Relaxed structures: Hf3Si3N8

In Hf3Si3N8, every N atom was replaced by P or As. Each began in the structure of Hf3Si3N8, and the atoms and the lattice relaxed within its symmetry.

Hf3Si3As8 (Imm2), relaxed in LDA (Quantum ESPRESSO):
{"group": "Imm2", "cell": {"a": 7.286, "b": 7.948, "c": 10.146}, "sites": [["As", "4c", 0.2257, 0.5, 0.5741], ["As", "4c", 0.2467, 0, 0.6641], ["As", "4d", 0, 0.1767, 0.3451], ["As", "4d", 0, 0.2916, 0.8606], ["Hf", "2b", 0, 0.5, 0.3496], ["Hf", "4d", 0, 0.2372, 0.5998], ["Si", "2a", 0, 0, 0.9552], ["Si", "4c", 0.2398, 0.5, 0.9288]]}
